Relaxed structures: Al3As2Sb

The amount of Be in Al3As2Sb was varied, by putting it in place of one Al atom (next to 4 As) in cells of 54, 24 and 12 atoms. In each cell the atoms and the lattice relaxed.

Be substituting for Al (next to 4 As) in Al3As2Sb (P3m1), 3.7% Be, relaxed in PBE (VASP):
{"group": "R3m", "cell": {"a": 12.418, "c": 30.788}, "sites": [["Al", "3a", 0, 0, 0.0001], ["Al", "3a", 0, 0, 0.3335], ["Al", "9b", 0.1088, 0.2176, 0.5617], ["Al", "9b", 0.1106, 0.5553, 0.8943], ["Al", "9b", 0.1107, 0.5554, 0.5608], ["Al", "9b", 0.221, 0.1105, 0.4384], ["Al", "9b", 0.2217, 0.1108, 0.7697], ["Al", "9b", 0.2218, 0.4436, 0.7717], ["Al", "18c", 0.0051, 0.3362, 0.3336], ["As", "3a", 0, 0, 0.2526], ["As", "3a", 0, 0, 0.5908], ["As", "3a", 0, 0, 0.9193], ["As", "9b", 0.2089, 0.1044, 0.6898], ["As", "9b", 0.2218, 0.4436, 0.6915], ["As", "9b", 0.2219, 0.4438, 0.0248], ["As", "18c", 0.0003, 0.3339, 0.2527], ["Be", "3a", 0, 0, 0.6659], ["Sb", "9b", 0.1096, 0.5548, 0.1404], ["Sb", "9b", 0.1104, 0.2207, 0.8067], ["Sb", "9b", 0.1107, 0.5554, 0.8068]]}

Be substituting for Al (next to 4 As) in Al3As2Sb (P3m1), 8.33% Be, relaxed in PBE (VASP):
{"group": "P3m1", "cell": {"a": 8.215, "c": 10.264}, "sites": [["Al", "1b", "1/3", "2/3", 0.353], ["Al", "1c", "2/3", "1/3", 0.9839], ["Al", "3d", 0.1635, 0.3269, 0.9792], ["Al", "3d", 0.3316, 0.1658, 0.361], ["Al", "3d", 0.5028, 0.0057, 0.6644], ["As", "1a", 0, 0, 0.8923], ["As", "1b", "1/3", "2/3", 0.5923], ["As", "3d", 0.0003, 0.5002, 0.9078], ["As", "3d", 0.3152, 0.1576, 0.5987], ["Be", "1a", 0, 0, 0.6688], ["Sb", "1c", "2/3", "1/3", 0.2481], ["Sb", "3d", 0.1653, 0.3306, 0.2428]]}

Be substituting for Al (next to 4 As) in Al3As2Sb (P3m1), 16.7% Be, relaxed in PBE (VASP):
12
Lattice="0 -3.5291 2.0375 0 3.5291 2.0375 -20.4953 0 0" pbc="T T T"
Al -20.412 0 0
Sb -12.625 0 0
Al -9.879 0 0
Sb -2.596 0 0
As -19.586 -1.176 2.038
Al -17.106 -1.176 2.038
As -9.098 -1.176 2.038
Be -6.801 -1.176 2.038
As -16.284 1.176 2.038
Al -13.813 1.176 2.038
As -6.275 1.176 2.038
Al -3.868 1.176 2.038
